Computed properties of TiNbMoRu4Ag (P4/mmm)

TiNbMoRu4Ag was built from Nb2MoRu4Ag (P4/mmm; itself made from NbRu3 by substitution) by making a 1 + 1 superlattice of Nb and Ti (001) planes.

Method
The geometry is from r2SCAN (VASP, 450 eV cutoff) under symmetry constraints. Single-point runs followed with BLYP (VASP). Values from PBEsol (GPAW) and the machine-learned potential PET-MAD-S 1.6 follow a separate relaxation.

Computing times, on virtual CPUs of a shared Intel Xeon server
Method | k-points | One run
r2SCAN (VASP) | 8×8×5 | not given
r2SCAN (GPAW) | 8×8×5 | 2.4 min on 8 CPUs
PBEsol (GPAW) | 8×8×5 | 92 s on 4 CPUs
BLYP (VASP) | 8×8×5 | not given
rSCAN (VASP) | 8×8×5 | not given
MS-PBEl (VASP) | 8×8×5 | not given
PET-MAD-S 1.6 | n/a | under 1 s on 1 CPU
One run is the wall time to compute the 8-atom cell from scratch, at fixed geometry with those k-points, plus any analysis of its bands, orbitals and charges, which differs between methods.

The density of states is a broadened average over interpolated bands, and can be 20% or more from the value at the Fermi level itself.

Structure
The crystal is tetragonal (P4/mmm). Its primitive cell in fractional coordinates:
a, b, c = 4.394, 4.394, 6.274 Å; α, β, γ = 90°, 90°, 90°
Ti 0 0 0
Nb 0 0 0.5
Mo 0.5 0.5 0.5
Ru 0 0.5 0.2624
Ru 0.5 0 0.2624
Ru 0 0.5 0.7376
Ru 0.5 0 0.7376
Ag 0.5 0.5 0

Properties
Method | Formation energy (eV/atom) | Volume per atom (Å³) | Bulk modulus (GPa) | Density of states within 0.4 eV of E_F (states/eV per atom)
r2SCAN | −0.127 | 15.15 | n/a | 0.50
PBEsol | −0.076 | 14.81 | n/a | 0.60
PET-MAD-S 1.6 | −0.153 | 15.05 | 201 | n/a
BLYP | n/a | n/a | n/a | 0.65

It has no band gap in r2SCAN, and the states at the Fermi level are mainly Ru d and Mo d.

Stability
At 0 K, PET-MAD-S 1.6 finds no imaginary vibration in a supercell of 64 atoms.